Relaxed structures: NaSbCl2I2

In NaSbCl2I2 at 3 GPa, every Na atom was replaced by Li, Cu or Au. Each began in the structure of NaSbCl2I2, and the atoms and the lattice relaxed at 3 GPa within its symmetry.

LiSbCl2I2 (P3m1), at 3 GPa, relaxed in PBE+D3(BJ) (VASP):
{"group": "P3m1", "cell": {"a": 4.514, "c": 8.896}, "sites": [["Cl", "1a", 0, 0, 0.4103], ["Cl", "1c", "2/3", "1/3", 0.9132], ["I", "1b", "1/3", "2/3", 0.1881], ["I", "1b", "1/3", "2/3", 0.6415], ["Li", "1a", 0, 0, 0.9263], ["Sb", "1c", "2/3", "1/3", 0.4207]]}
